Crystal record: AlWCo4 (F-43m)

This crystal was built from TiWCo4 (F-43m; itself made from NbCo2 by substitution) by replacing Ti by Al.

How was it computed?
PBEsol: plane-wave DFT (VASP), gave the structure
MACE-MPA-0: machine-learned potential, relaxed for itself
r2SCAN: meta-GGA DFT (VASP), at the PBEsol geometry
WC: all-electron DFT with the Wu-Cohen GGA (FLEUR), at the PBEsol geometry

Computing times, on virtual CPUs of a shared server
Method | k-points | One run
PBEsol (VASP) | 10×10×10 | not given
WC (FLEUR) | 10×10×10 | 30 min on 2 CPUs
r2SCAN (VASP) | 10×10×10 | not given
MACE-MPA-0 | n/a | under 1 s on 1 CPU
One run is the wall time to compute the 6-atom cell from scratch, at fixed geometry with those k-points, plus any analysis of its bands, orbitals and charges, which differs between methods.

A machine-learned potential finds that this structure, once disturbed, distorts and gains at least 20 meV per atom. The density of states is a broadened average over interpolated bands, and can be 20% or more from the value at the Fermi level itself. The spins were started parallel, and another order may lie lower.

What does the calculation predict?
Property | Method and value
Formation energy (eV/atom) | PBEsol gives −0.100, MACE-MPA-0 gives −0.067
Spin moment per atom (μB) | PBEsol gives 0.20, r2SCAN gives 0.84, WC gives 0.00
Volume per atom (Å³) | PBEsol gives 11.44, MACE-MPA-0 gives 11.65
Bulk modulus (GPa) | MACE-MPA-0 gives 215
Density of states at E_F (states/eV per atom) | PBEsol gives 1.33, r2SCAN gives 0.98, WC gives 1.43

It has no band gap in PBEsol, and the states at the Fermi level are mainly Co d.

What is known of its stability?
At 0 K, MACE-MPA-0 finds it unstable, with imaginary vibration at the zone centre (down to 47i cm⁻¹).

Where are the atoms?
The crystal is cubic (F-43m). Its primitive cell in fractional coordinates:
a, b, c = 4.595, 4.595, 4.595 Å; α, β, γ = 60°, 60°, 60°
Al 0 0 0
Co 0.3743 0.877 0.3743
Co 0.3743 0.3743 0.877
Co 0.877 0.3743 0.3743
Co 0.3743 0.3743 0.3743
W 0.75 0.75 0.75